Crystal record: HfSnS4 (Imma)

HfSnS4 was modelled from TiSnS4 (Imma; itself made from SnS2 by substitution) by replacing Ti by Hf.

How was it computed?
The geometry is from PBE (GPAW, 550 eV cutoff) under symmetry constraints. Single-point runs followed with the hybrid PBE0 (VASP). Values from the machine-learned potential MACE-MPA-0 follow a separate relaxation.

Computing times, on virtual CPUs of a shared server
Method | k-points | One run
PBE (GPAW) | 5×5×5 | 4.1 min on 6 CPUs
r2SCAN (VASP) | 5×5×5 | not given
PBE0 (VASP) | 3×3×3 | not given
MACE-MPA-0 | n/a | under 1 s on 1 CPU
One run is the wall time to compute the 12-atom cell from scratch, at fixed geometry with those k-points, plus any analysis of its bands, orbitals and charges, which differs between methods.

The formation energy's elemental references include the S8 molecule.

Where are the atoms?
{"space_group": "Imma (No. 74)", "abc_angstrom": [7.338, 7.423, 10.621], "angles": [90, 90, 90], "sites": [["S", "8i", 0.2556, 0.25, 0.0047], ["S", "8h", 0, 0.0101, 0.2509], ["Hf", "4c", 0.25, 0.25, 0.25], ["Sn", "4b", 0, 0, 0.5]]}

Hf has 6 S at 2.56 to 2.61 Å; Sn has 6 S at 2.58 to 2.65 Å.

What does the calculation predict?
Property | Method and value
Band gap (eV) | PBE gives 0.35, PBE0 gives 1.83
Formation energy (eV/atom) | PBE gives −0.927, MACE-MPA-0 gives −0.953
Volume per atom (Å³) | PBE gives 24.10, MACE-MPA-0 gives 23.94
Bulk modulus (GPa) | MACE-MPA-0 gives 42
Harmonic-mean electron mass (m_e) | PBE gives 0.187

In PBE the gap is nearly direct; the valence edge is mainly S p; the conduction edge is mainly Sn s, S p and Hf d.

What is known of its stability?
At 0 K, local-orbital PBEsol in the program SIESTA finds no imaginary vibration at the zone centre.